Relaxed structures: WMo3S4Te4

A uniaxial stress strained WMo3S4Te4 along [11-20]. Positive strain is tensile. The atoms and the rest of the lattice relaxed, so that the only stress is the imposed one.

WMo3S4Te4 (P3m1), relaxed in rev-vdW-DF2 (Quantum ESPRESSO):
{"group": "P3m1", "cell": {"a": 3.351, "c": 26.589}, "sites": [["Mo", "1a", 0, 0, 0.3994], ["Mo", "1c", "2/3", "1/3", 0.1251], ["Mo", "1c", "2/3", "1/3", 0.6247], ["S", "1a", 0, 0, 0.5678], ["S", "1a", 0, 0, 0.6816], ["S", "1c", "2/3", "1/3", 0.4549], ["S", "1c", "2/3", "1/3", 0.7949], ["Te", "1a", 0, 0, 0.0537], ["Te", "1a", 0, 0, 0.1965], ["Te", "1c", "2/3", "1/3", 0.3271], ["Te", "1c", "2/3", "1/3", 0.9233], ["W", "1a", 0, 0, 0.8508]]}

WMo3S4Te4 (P3m1), -0.75% uniaxial strain along [11-20], relaxed in rev-vdW-DF2 (Quantum ESPRESSO):
{"group": "Cm", "cell": {"a": 5.813, "b": 3.325, "c": 26.629, "beta": 90.01}, "sites": [["Mo", "2a", 0.1666, 0.5, 0.6247], ["Mo", "2a", 0.1669, 0.5, 0.1252], ["Mo", "2a", 0.3335, 0, 0.3994], ["S", "2a", 0.1656, 0.5, 0.7948], ["S", "2a", 0.1662, 0.5, 0.455], ["S", "2a", 0.3336, 0, 0.5678], ["S", "2a", 0.3337, 0, 0.6816], ["Te", "2a", 0.1658, 0.5, 0.9233], ["Te", "2a", 0.1661, 0.5, 0.3271], ["Te", "2a", 0.3344, 0, 0.0537], ["Te", "2a", 0.3345, 0, 0.1966], ["W", "2a", 0.333, 0, 0.8507]]}

WMo3S4Te4 (P3m1), -1.5% uniaxial strain along [11-20], relaxed in rev-vdW-DF2 (Quantum ESPRESSO):
{"group": "Cm", "cell": {"a": 5.822, "b": 3.3, "c": 26.663, "beta": 90.0}, "sites": [["Mo", "2a", 0.1668, 0.5, 0.1251], ["Mo", "2a", 0.1671, 0.5, 0.6248], ["Mo", "2a", 0.333, 0, 0.3994], ["S", "2a", 0.165, 0.5, 0.455], ["S", "2a", 0.1651, 0.5, 0.7947], ["S", "2a", 0.3346, 0, 0.5678], ["S", "2a", 0.3346, 0, 0.6817], ["Te", "2a", 0.165, 0.5, 0.327], ["Te", "2a", 0.1652, 0.5, 0.9234], ["Te", "2a", 0.3351, 0, 0.0536], ["Te", "2a", 0.3351, 0, 0.1967], ["W", "2a", 0.3332, 0, 0.8507]]}

WMo3S4Te4 (P3m1), -2.25% uniaxial strain along [11-20], relaxed in rev-vdW-DF2 (Quantum ESPRESSO):
{"group": "Cm", "cell": {"a": 5.831, "b": 3.275, "c": 26.696, "beta": 90.04}, "sites": [["Mo", "2a", 0.1663, 0.5, 0.1252], ["Mo", "2a", 0.1673, 0.5, 0.6247], ["Mo", "2a", 0.3349, 0, 0.3995], ["S", "2a", 0.1627, 0.5, 0.7946], ["S", "2a", 0.1664, 0.5, 0.4552], ["S", "2a", 0.3351, 0, 0.5678], ["S", "2a", 0.3354, 0, 0.6817], ["Te", "2a", 0.1635, 0.5, 0.9234], ["Te", "2a", 0.166, 0.5, 0.327], ["Te", "2a", 0.3352, 0, 0.0536], ["Te", "2a", 0.3357, 0, 0.1968], ["W", "2a", 0.3317, 0, 0.8506]]}

WMo3S4Te4 (P3m1), -2.25% uniaxial strain along [11-20], other dimensions held, relaxed in rev-vdW-DF2 (Quantum ESPRESSO) (doubtful):
{"group": "Cm", "cell": {"a": 5.803, "b": 3.275, "c": 26.589, "beta": 90.0}, "sites": [["Mo", "2a", 0.1665, 0.5, 0.8749], ["Mo", "2a", 0.1672, 0.5, 0.3753], ["Mo", "2a", 0.3342, 0, 0.6004], ["S", "2a", 0.1638, 0.5, 0.2058], ["S", "2a", 0.1658, 0.5, 0.5445], ["S", "2a", 0.3349, 0, 0.318], ["S", "2a", 0.335, 0, 0.4326], ["Te", "2a", 0.1641, 0.5, 0.0762], ["Te", "2a", 0.1659, 0.5, 0.6733], ["Te", "2a", 0.3352, 0, 0.9469], ["Te", "2a", 0.3352, 0, 0.8029], ["W", "2a", 0.3322, 0, 0.1494]]}
